Relaxed structures: InSnVBr6

In InSnVBr6, one In atom in 6 was replaced by Cd, Hg or Tl. All runs used one cell of 54 atoms, in which the atoms and the lattice relaxed.

InSnVBr6 (P312), spin-polarized, relaxed in r2SCAN:
{"group": "P312", "cell": {"a": 7.112, "c": 6.95}, "sites": [["Br", "6l", 0.0304, 0.379, 0.2826], ["In", "1a", 0, 0, 0], ["Sn", "1f", "2/3", "1/3", 0.5], ["V", "1d", "1/3", "2/3", 0.5]]}

InSnVBr6 (P312), spin-polarized, relaxed in PBEsol:
{"group": "P312", "cell": {"a": 7.113, "c": 6.629}, "sites": [["Br", "6l", 0.0388, 0.3848, 0.2764], ["In", "1a", 0, 0, 0], ["Sn", "1f", "2/3", "1/3", 0.5], ["V", "1d", "1/3", "2/3", 0.5]]}

InSnVBr6 (P312), spin-polarized, relaxed in HSE06:
{"group": "P312", "cell": {"a": 7.055, "c": 7.257}, "sites": [["Br", "6l", 0.0205, 0.3764, 0.2899], ["In", "1a", 0, 0, 0], ["Sn", "1f", "2/3", "1/3", 0.5], ["V", "1d", "1/3", "2/3", 0.5]]}

Cd substituting for In in InSnVBr6 (P312), 1 in 6, spin-polarized, relaxed in r2SCAN:
{"group": "R32", "cell": {"a": 12.386, "c": 39.751}, "sites": [["Br", "18f", 0.0799, 0.5563, 0.2142], ["Br", "18f", 0.0836, 0.5504, 0.5469], ["Br", "18f", 0.0877, 0.5597, 0.8813], ["Br", "18f", 0.0926, 0.5611, 0.3762], ["Br", "18f", 0.0927, 0.853, 0.3765], ["Br", "18f", 0.0927, 0.8758, 0.042], ["Cd", "3a", 0, 0, 0], ["In", "3b", 0, 0, 0.5], ["In", "6c", 0, 0, 0.1673], ["In", "6c", 0, 0, 0.3341], ["Sn", "18f", 0.0005, 0.3363, 0.0803], ["V", "18f", 0.0028, 0.6612, 0.586]]}

Cd substituting for In in InSnVBr6 (P312), 1 in 6, spin-polarized, relaxed in PBEsol:
{"group": "R32", "cell": {"a": 12.314, "c": 38.635}, "sites": [["Br", "18f", 0.0767, 0.5588, 0.2124], ["Br", "18f", 0.0836, 0.5499, 0.5459], ["Br", "18f", 0.0861, 0.5586, 0.3755], ["Br", "18f", 0.0868, 0.8462, 0.3768], ["Br", "18f", 0.0907, 0.5669, 0.8813], ["Br", "18f", 0.0919, 0.8751, 0.0432], ["Cd", "3a", 0, 0, 0], ["In", "3b", 0, 0, 0.5], ["In", "6c", 0, 0, 0.1666], ["In", "6c", 0, 0, 0.3331], ["Sn", "18f", 0.0029, 0.3401, 0.0805], ["V", "18f", 0.0054, 0.6606, 0.5853]]}

Hg substituting for In in InSnVBr6 (P312), 1 in 6, spin-polarized, relaxed in r2SCAN:
{"group": "R32", "cell": {"a": 12.294, "c": 41.63}, "sites": [["Br", "18f", 0.0886, 0.5594, 0.8803], ["Br", "18f", 0.089, 0.5603, 0.7135], ["Br", "18f", 0.0902, 0.5598, 0.2137], ["Br", "18f", 0.0914, 0.5604, 0.047], ["Br", "18f", 0.0914, 0.5608, 0.5472], ["Br", "18f", 0.0916, 0.5612, 0.3805], ["Hg", "3a", 0, 0, 0], ["In", "3b", 0, 0, 0.5], ["In", "6c", 0, 0, 0.1677], ["In", "6c", 0, 0, 0.3336], ["Sn", "18f", 0.0009, 0.3353, 0.7497], ["V", "18f", 0.0002, 0.6675, 0.0831]]}

Hg substituting for In in InSnVBr6 (P312), 1 in 6, spin-polarized, relaxed in PBEsol:
{"group": "R32", "cell": {"a": 12.288, "c": 40.116}, "sites": [["Br", "18f", 0.0875, 0.5649, 0.7142], ["Br", "18f", 0.0876, 0.562, 0.879], ["Br", "18f", 0.0893, 0.5648, 0.5457], ["Br", "18f", 0.0901, 0.564, 0.2121], ["Br", "18f", 0.0914, 0.5637, 0.0471], ["Br", "18f", 0.0923, 0.5664, 0.3808], ["Hg", "3a", 0, 0, 0], ["In", "3b", 0, 0, 0.5], ["In", "6c", 0, 0, 0.1672], ["In", "6c", 0, 0, 0.3335], ["Sn", "18f", 0.0015, 0.3318, 0.0836], ["V", "18f", 0.0001, 0.6678, 0.5828]]}

Tl substituting for In in InSnVBr6 (P312), 1 in 6, spin-polarized, relaxed in r2SCAN:
{"group": "R32", "cell": {"a": 12.315, "c": 41.878}, "sites": [["Br", "18f", 0.0878, 0.559, 0.714], ["Br", "18f", 0.0908, 0.5594, 0.0475], ["Br", "18f", 0.0909, 0.5605, 0.8803], ["Br", "18f", 0.091, 0.561, 0.3808], ["Br", "18f", 0.0917, 0.5607, 0.2137], ["Br", "18f", 0.0918, 0.562, 0.5472], ["In", "3b", 0, 0, 0.5], ["In", "6c", 0, 0, 0.1668], ["In", "6c", 0, 0, 0.3332], ["Sn", "18f", 0.0003, 0.3339, 0.5831], ["Tl", "3a", 0, 0, 0], ["V", "18f", 0.0005, 0.6677, 0.4169]]}

Tl substituting for In in InSnVBr6 (P312), 1 in 6, spin-polarized, relaxed in PBEsol:
{"group": "R32", "cell": {"a": 12.328, "c": 39.841}, "sites": [["Br", "18f", 0.0858, 0.5622, 0.7128], ["Br", "18f", 0.0896, 0.5626, 0.0464], ["Br", "18f", 0.0897, 0.5648, 0.3797], ["Br", "18f", 0.0897, 0.5642, 0.8791], ["Br", "18f", 0.0909, 0.5663, 0.5461], ["Br", "18f", 0.091, 0.5647, 0.2126], ["In", "3b", 0, 0, 0.5], ["In", "6c", 0, 0, 0.1668], ["In", "6c", 0, 0, 0.3332], ["Sn", "18f", 0.0004, 0.3341, 0.583], ["Tl", "3a", 0, 0, 0], ["V", "18f", 0.0006, 0.6681, 0.4169]]}

Tl substituting for In in InSnVBr6 (P312), 1 in 6, spin-polarized, relaxed in HSE06:
{"group": "R32", "cell": {"a": 12.231, "c": 43.558}, "sites": [["Br", "18f", 0.0876, 0.554, 0.7152], ["Br", "18f", 0.0889, 0.5545, 0.2146], ["Br", "18f", 0.089, 0.5548, 0.3818], ["Br", "18f", 0.089, 0.5548, 0.5481], ["Br", "18f", 0.0891, 0.5546, 0.8814], ["Br", "18f", 0.0892, 0.5544, 0.0485], ["In", "3b", 0, 0, 0.5], ["In", "6c", 0, 0, 0.1666], ["In", "6c", 0, 0, 0.3332], ["Sn", "18f", 0, 0.3335, 0.5831], ["Tl", "3a", 0, 0, 0], ["V", "18f", 0.0002, 0.6664, 0.0836]]}
